Relaxed structures: GeSb2Se2Te2

Hydrostatic pressure was applied to GeSb2Se2Te2. The atoms and the lattice relaxed at each pressure.

GeSb2Se2Te2 (R-3m), unstable to distortion according to a learned potential, relaxed in PBE (CP2K):
{"group": "R-3m", "cell": {"a": 4.22, "c": 38.022}, "sites": [["Ge", "3a", 0, 0, 0], ["Sb", "6c", 0, 0, 0.1397], ["Se", "6c", 0, 0, 0.4318], ["Te", "6c", 0, 0, 0.2892]]}

GeSb2Se2Te2 (R-3m), at 1 GPa, relaxed in PBEsol (VASP):
{"group": "R-3m", "cell": {"a": 4.089, "c": 37.145}, "sites": [["Ge", "3a", 0, 0, 0], ["Sb", "6c", 0, 0, 0.1407], ["Se", "6c", 0, 0, 0.4306], ["Te", "6c", 0, 0, 0.2892]]}

GeSb2Se2Te2 (R-3m), at 1 GPa, relaxed in PBE (CP2K):
{"group": "R-3m", "cell": {"a": 4.191, "c": 37.759}, "sites": [["Ge", "3a", 0, 0, 0], ["Sb", "6c", 0, 0, 0.1402], ["Se", "6c", 0, 0, 0.4315], ["Te", "6c", 0, 0, 0.2892]]}

GeSb2Se2Te2 (R-3m), at 2 GPa, relaxed in PBEsol (VASP):
{"group": "R-3m", "cell": {"a": 4.059, "c": 37.106}, "sites": [["Ge", "3a", 0, 0, 0], ["Sb", "6c", 0, 0, 0.1408], ["Se", "6c", 0, 0, 0.4303], ["Te", "6c", 0, 0, 0.2893]]}

GeSb2Se2Te2 (R-3m), at 2 GPa, relaxed in PBE (CP2K):
{"group": "R-3m", "cell": {"a": 4.165, "c": 37.538}, "sites": [["Ge", "3a", 0, 0, 0], ["Sb", "6c", 0, 0, 0.1405], ["Se", "6c", 0, 0, 0.4312], ["Te", "6c", 0, 0, 0.2891]]}

GeSb2Se2Te2 (R-3m), at 3 GPa, relaxed in PBEsol (VASP):
{"group": "R-3m", "cell": {"a": 4.03, "c": 37.11}, "sites": [["Ge", "3a", 0, 0, 0], ["Sb", "6c", 0, 0, 0.1409], ["Se", "6c", 0, 0, 0.4301], ["Te", "6c", 0, 0, 0.2893]]}

GeSb2Se2Te2 (R-3m), at 3 GPa, relaxed in PBE (CP2K):
{"group": "R-3m", "cell": {"a": 4.139, "c": 37.361}, "sites": [["Ge", "3a", 0, 0, 0], ["Sb", "6c", 0, 0, 0.1409], ["Se", "6c", 0, 0, 0.4309], ["Te", "6c", 0, 0, 0.2891]]}

GeSb2Se2Te2 (R-3m), at 4 GPa, relaxed in PBEsol (VASP):
{"group": "R-3m", "cell": {"a": 4.001, "c": 37.139}, "sites": [["Ge", "3a", 0, 0, 0], ["Sb", "6c", 0, 0, 0.141], ["Se", "6c", 0, 0, 0.4298], ["Te", "6c", 0, 0, 0.2894]]}

GeSb2Se2Te2 (R-3m), at 4 GPa, relaxed in PBE (CP2K):
{"group": "R-3m", "cell": {"a": 4.117, "c": 37.204}, "sites": [["Ge", "3a", 0, 0, 0], ["Sb", "6c", 0, 0, 0.141], ["Se", "6c", 0, 0, 0.4306], ["Te", "6c", 0, 0, 0.2891]]}
